Relaxed structures: InAlPAs

Shear strain was applied to InAlPAs between [1-100] and [0001]. The strain is the decrease of the right angle between them, in hundredths of a radian. Indices refer to the conventional cell of the ordered crystal (R3m). Only the atoms relaxed in the strained cells.

InAlPAs (R3m), +2.25% shear strain between [1-100] and [0001], relaxed in PBE (GPAW):
{"group": "Cm", "cell": {"a": 7.13, "b": 4.116, "c": 7.127, "beta": 108.18}, "sites": [["Al", "2a", 0.4972, 0, 0.4924], ["As", "2a", 0.1198, 0.5, 0.8567], ["In", "2a", 0.002, 0, 0.01], ["P", "2a", 0.131, 0, 0.3909]]}

InAlPAs (R3m), +4.5% shear strain between [1-100] and [0001], relaxed in PBE (GPAW):
{"group": "Cm", "cell": {"a": 7.131, "b": 4.116, "c": 7.077, "beta": 107.03}, "sites": [["Al", "2a", 0.4969, 0, 0.4924], ["As", "2a", 0.1207, 0.5, 0.8566], ["In", "2a", 0.0008, 0, 0.0101], ["P", "2a", 0.1316, 0, 0.3908]]}

InAlPAs (R3m), +6.75% shear strain between [1-100] and [0001], relaxed in PBE (GPAW):
{"group": "Cm", "cell": {"a": 7.133, "b": 4.116, "c": 7.028, "beta": 105.86}, "sites": [["Al", "2a", 0.4965, 0, 0.4924], ["As", "2a", 0.1217, 0.5, 0.8565], ["In", "2a", 0.4996, 0.5, 0.0103], ["P", "2a", 0.1321, 0, 0.3908]]}
